Relaxed structures: InGa3N4

The amount of C in InGa3N4 was varied, by putting it in place of one N atom (site 3 of 4) in cells of 32 and 8 atoms. In each cell the atoms and the lattice relaxed.

C substituting for N (site 3 of 4) in InGa3N4 (R3m), 6.25% C, relaxed in r2SCAN (VASP):
{"group": "R3m", "cell": {"a": 6.531, "c": 32.491}, "sites": [["C", "3a", 0, 0, 0.3055], ["Ga", "3a", 0, 0, 0.2459], ["Ga", "3a", 0, 0, 0.5003], ["Ga", "3a", 0, 0, 0.7544], ["Ga", "9b", 0.0001, 0.5, 0.754], ["Ga", "9b", 0.0008, 0.5004, 0.5001], ["Ga", "9b", 0.1667, 0.3334, 0.5798], ["In", "3a", 0, 0, 0.0004], ["In", "9b", 0.0007, 0.5004, 0.0015], ["N", "3a", 0, 0, 0.0674], ["N", "3a", 0, 0, 0.5604], ["N", "3a", 0, 0, 0.8141], ["N", "9b", 0.0001, 0.5001, 0.814], ["N", "9b", 0.0013, 0.5007, 0.3062], ["N", "9b", 0.002, 0.501, 0.5599], ["N", "9b", 0.1675, 0.3351, 0.4017]]}

C substituting for N (site 3 of 4) in InGa3N4 (R3m), 6.25% C, relaxed in PBEsol (VASP):
{"group": "R3m", "cell": {"a": 6.513, "c": 32.423}, "sites": [["C", "3a", 0, 0, 0.6944], ["Ga", "3a", 0, 0, 0.2456], ["Ga", "3a", 0, 0, 0.4998], ["Ga", "3a", 0, 0, 0.7541], ["Ga", "9b", 0.0001, 0.5, 0.7536], ["Ga", "9b", 0.1667, 0.3334, 0.5794], ["Ga", "9b", 0.1671, 0.3341, 0.8332], ["In", "3a", 0, 0, 0.9996], ["In", "9b", 0.1671, 0.3342, 0.3317], ["N", "3a", 0, 0, 0.1859], ["N", "3a", 0, 0, 0.4396], ["N", "3a", 0, 0, 0.9325], ["N", "9b", 0.0018, 0.5009, 0.9316], ["N", "9b", 0.1667, 0.3335, 0.5193], ["N", "9b", 0.1674, 0.3347, 0.0272], ["N", "9b", 0.1676, 0.3352, 0.7734]]}

C substituting for N (site 3 of 4) in InGa3N4 (R3m), 25% C, relaxed in r2SCAN (VASP):
8
Lattice="0 -2.8152 -1.6254 0 2.8152 -1.6254 11.0533 0.9384 1.6254" pbc="T T T"
Ga 2.594 0.938 -1.625
C 4.586 0.938 -1.625
Ga 11.046 0.938 -1.625
N 1.933 0 0
Ga 8.461 0 0
N 10.404 0 0
In 5.656 1.877 0
N 7.823 1.877 0

C substituting for N (site 3 of 4) in InGa3N4 (R3m), 25% C, relaxed in PBEsol (VASP):
8
Lattice="0 -2.8054 -1.6197 0 2.8054 -1.6197 11.0283 0.9351 1.6197" pbc="T T T"
Ga 2.59 0.935 -1.62
C 4.573 0.935 -1.62
Ga 11.021 0.935 -1.62
N 1.928 0 0
Ga 8.441 0 0
N 10.38 0 0
In 5.646 1.87 0
N 7.805 1.87 0
